Relaxed structures: BaSrTi2O6

The amount of N in BaSrTi2O6 was varied, by putting it in place of one O atom (site 2 of 4) in cells of 20 and 10 atoms. In each cell the atoms and the lattice relaxed.

N substituting for O (site 2 of 4) in BaSrTi2O6 (Amm2), 8.33% N, spin-polarized, relaxed in PBE (GPAW):
{"group": "Imm2", "cell": {"a": 7.837, "b": 7.92, "c": 8.565}, "sites": [["Ba", "4c", 0.246, 0, 0.0405], ["N", "2a", 0, 0, 0.2746], ["O", "2a", 0, 0, 0.7811], ["O", "2b", 0, 0.5, 0.2806], ["O", "2b", 0, 0.5, 0.7648], ["O", "4d", 0, 0.2426, 0.5252], ["O", "4d", 0, 0.2696, 0.0117], ["O", "8e", 0.2474, 0.2484, 0.2764], ["Sr", "4c", 0.2496, 0.5, 0.066], ["Ti", "4d", 0, 0.2488, 0.312], ["Ti", "4d", 0, 0.2577, 0.8014]]}

N substituting for O (site 2 of 4) in BaSrTi2O6 (Amm2), 16.7% N, spin-polarized, relaxed in PBE (GPAW):
10
Lattice="0 0 -3.9822 4.077 4.0206 0 4.077 -4.0206 0" pbc="T T T"
O 2.29 -2.021 -1.991
Ba 0.295 0 -1.991
Sr 4.501 0 -1.991
O 2.29 2.021 -1.991
Ti 2.433 -1.995 0
O 4.301 -1.963 0
N 2.301 0 0
O 6.331 0 0
Ti 2.433 1.995 0
O 4.301 1.963 0
